Monoclinic AlNbCN from first principles

This crystal was built from VNbCN (C2/m; itself made from NbN by substitution) by replacing V by Al.

The geometry is from r2SCAN (VASP, 520 eV cutoff) under symmetry constraints. Values from the machine-learned potential MACE-MPA-0 follow a separate relaxation.

Computing times, on virtual CPUs of a shared Intel Xeon server
Method | k-points | One run
r2SCAN (VASP) | 13×13×7 | not given
r2SCAN (GPAW) | 13×13×7 | 16 min on 8 CPUs
MACE-MPA-0 | n/a | under 1 s on 1 CPU
PBEsol+DMFT (w2dynamics) | 12×12×6 | not given
One run is the wall time to compute the 8-atom cell from scratch, at fixed geometry with those k-points, plus any analysis of its bands, orbitals and charges, which differs between methods. DMFT's k-points and times are for primitive cells, which can have fewer atoms, and one run covers its bands and all the iterations of its loop.

The formation energy's elemental references include diamond-cubic C. The density of states is a broadened average over interpolated bands, and can be 20% or more from the value at the Fermi level itself.

The crystal is monoclinic (C2/m). Its primitive cell in POSCAR format:
AlNbCN
1.0
5.0845 -1.5138 0.0518
5.0845 1.5138 0.0518
-0.8704 0 5.254
C N Al Nb
2 2 2 2
Direct
0.7444 0.7444 0.7594
0.2556 0.2556 0.2406
0.5 0.5 0
0 0 0.5
0.8726 0.8726 0.1068
0.1274 0.1274 0.8932
0.6286 0.6286 0.3899
0.3714 0.3714 0.6101

Property | Method and value
Formation energy (eV/atom) | r2SCAN gives −0.727, MACE-MPA-0 gives −0.484
Volume per atom (Å³) | r2SCAN gives 10.13, MACE-MPA-0 gives 10.48
Bulk modulus (GPa) | MACE-MPA-0 gives 246
Density of states at E_F (states/eV per atom) | r2SCAN gives 0.25

It has no band gap in r2SCAN, and the states at the Fermi level are mainly Nb d. Dynamical mean-field theory (PBEsol+DMFT in w2dynamics; U = 3.1 eV and J = 0.48 eV on Nb d; a static U of 6 eV on N p) describes the paramagnet at 600 K. Such results depend on U and J, and some true Mott insulators stay metals. The paramagnet is a Fermi liquid. It has a mass enhancement of 1.1 and no large unscreened d moment.

At 0 K, MACE-MPA-0 finds it unstable, with imaginary vibration in a supercell of 64 atoms (down to 70i cm⁻¹).